Relaxed structures: FeSe

Sheets with different numbers of (001) layers were taken from layered FeSe, stacked as in the bulk. Each sheet stands free in vacuum, and its atoms and in-plane lattice relaxed.

A sheet of FeSe (P4/nmm), 4 layers, relaxed in rev-vdW-DF2 (VASP) (doubtful):
16
Lattice="3.6406 0 0 0 3.6406 0 0 0 32.1999" pbc="T T F"
Se 0 1.82 6.454
Fe 0 0 7.859
Fe 1.82 1.82 7.859
Se 1.82 0 9.264
Se 0 1.82 11.944
Fe 0 0 13.35
Fe 1.82 1.82 13.35
Se 1.82 0 14.756
Se 0 1.82 17.444
Fe 0 0 18.85
Fe 1.82 1.82 18.85
Se 1.82 0 20.255
Se 0 1.82 22.936
Fe 0 0 24.341
Fe 1.82 1.82 24.341
Se 1.82 0 25.746
